Relaxed structures: GaAlP2

In GaAlP2, every P atom was replaced by N, As or Sb. Each began in the structure of GaAlP2, and the atoms and the lattice relaxed within its symmetry.

GaAlN2 (P3m1), relaxed in PBEsol (VASP):
{"group": "P3m1", "cell": {"a": 3.147, "c": 15.278}, "sites": [["Al", "1a", 0, 0, 0.169], ["Al", "1a", 0, 0, 0.8356], ["Al", "1c", "2/3", "1/3", 0.3315], ["Ga", "1a", 0, 0, 0.4978], ["Ga", "1c", "2/3", "1/3", 0.0016], ["Ga", "1c", "2/3", "1/3", 0.6683], ["N", "1a", 0, 0, 0.0448], ["N", "1a", 0, 0, 0.3694], ["N", "1a", 0, 0, 0.7113], ["N", "1c", "2/3", "1/3", 0.2073], ["N", "1c", "2/3", "1/3", 0.5403], ["N", "1c", "2/3", "1/3", 0.8732]]}

GaAlSb2 (P3m1), relaxed in PBEsol (VASP):
{"group": "P3m1", "cell": {"a": 4.329, "c": 21.408}, "sites": [["Al", "1a", 0, 0, 0.1662], ["Al", "1a", 0, 0, 0.833], ["Al", "1c", "2/3", "1/3", 0.334], ["Ga", "1a", 0, 0, 0.5005], ["Ga", "1c", "2/3", "1/3", 0.666], ["Ga", "1c", "2/3", "1/3", 0.9993], ["Sb", "1a", 0, 0, 0.041], ["Sb", "1a", 0, 0, 0.3764], ["Sb", "1a", 0, 0, 0.7077], ["Sb", "1c", "2/3", "1/3", 0.2088], ["Sb", "1c", "2/3", "1/3", 0.5419], ["Sb", "1c", "2/3", "1/3", 0.8753]]}

GaAlAs2 (P3m1), held on the lattice of GaAlP2, relaxed in PBEsol (VASP):
{"group": "P3m1", "cell": {"a": 3.848, "c": 19.002}, "sites": [["Al", "1a", 0, 0, 0.1666], ["Al", "1a", 0, 0, 0.8332], ["Al", "1c", "2/3", "1/3", 0.3336], ["As", "1a", 0, 0, 0.0417], ["As", "1a", 0, 0, 0.3756], ["As", "1a", 0, 0, 0.7083], ["As", "1c", "2/3", "1/3", 0.2088], ["As", "1c", "2/3", "1/3", 0.5417], ["As", "1c", "2/3", "1/3", 0.8751], ["Ga", "1a", 0, 0, 0.4999], ["Ga", "1c", "2/3", "1/3", 0.6661], ["Ga", "1c", "2/3", "1/3", 0.9994]]}
